Tetragonal ScTiNbAu from first principles

This crystal was modelled from HfTiNbAu (P4mm) by replacing Hf by Sc.

How was it computed?
We optimised the atoms and lattice with plane-wave r2SCAN in our DFT code, keeping the symmetry. For comparison we relaxed it with the hybrid HSE06 (our DFT code), PBEsol (our DFT code) and the machine-learned potential PET-OMat-S.

Computing times, on virtual CPUs of a shared Intel Xeon server
Method | k-points | One run
r2SCAN (our DFT code) | 11×11×6 | 87 s on 1 CPU
PBEsol (our DFT code) | 11×11×6 | 57 s on 1 CPU
r2SCAN+SOC (VASP) | 11×11×6 | not given
rSCAN (VASP) | 11×11×6 | not given
HSE06 (our DFT code) | 9×9×5 | 2.6 min on 2 CPUs
PET-OMat-S | n/a | under 1 s on 1 CPU
PBEsol+DMFT (w2dynamics) | 16×16×8 | not given
One run is the wall time to compute the 4-atom cell from scratch, at fixed geometry with those k-points, plus any analysis of its bands, orbitals and charges, which differs between methods. DMFT's k-points and times are for primitive cells, which can have fewer atoms, and one run covers its bands and all the iterations of its loop.

HSE06 tends to make a metal's bands too wide and its moments too large, so a GGA is often nearer to measurement. The density of states is a broadened average over interpolated bands, and can be 20% or more from the value at the Fermi level itself.

Where are the atoms?
{"space_group": "P4mm (No. 99)", "abc_angstrom": [3.343, 3.343, 6.563], "angles": [90, 90, 90], "sites": [["Ti", "1a", 0, 0, 0.483], ["Nb", "1b", 0.5, 0.5, 0.268], ["Sc", "1a", 0, 0, 0.9928], ["Au", "1b", 0.5, 0.5, 0.7388]]}

What does the calculation predict?
Property | Method and value
Formation energy (eV/atom) | r2SCAN gives −0.276, HSE06 gives −0.220, PBEsol gives −0.276, PET-OMat-S gives −0.272
Volume per atom (Å³) | r2SCAN gives 18.33, HSE06 gives 18.35, PBEsol gives 17.77, PET-OMat-S gives 18.57
Bulk modulus (GPa) | PBEsol gives 124, PET-OMat-S gives 108
Density of states at E_F (states/eV per atom) | r2SCAN gives 1.12, HSE06 gives 0.91, PBEsol gives 1.11
Shear modulus (GPa) | PBEsol gives 42, PET-OMat-S gives 29
Debye temperature from elasticity (K) | PBEsol gives 277, PET-OMat-S gives 232

It has no band gap in r2SCAN, and the states at the Fermi level are mainly Nb d, Ti d and Sc d. It has none in HSE06 either. Dynamical mean-field theory (PBEsol+DMFT in w2dynamics; U = 3 eV and J = 0.48 eV on Nb d; U = 3.7 eV and J = 0.57 eV on Ti d) describes the paramagnet at 600 K. Such results depend on U and J. The paramagnet is a Fermi liquid. It has a mass enhancement of 1.1 and no large unscreened d moment.

What is known of its stability?
At 0 K, r2SCAN finds no imaginary vibration at the zone centre.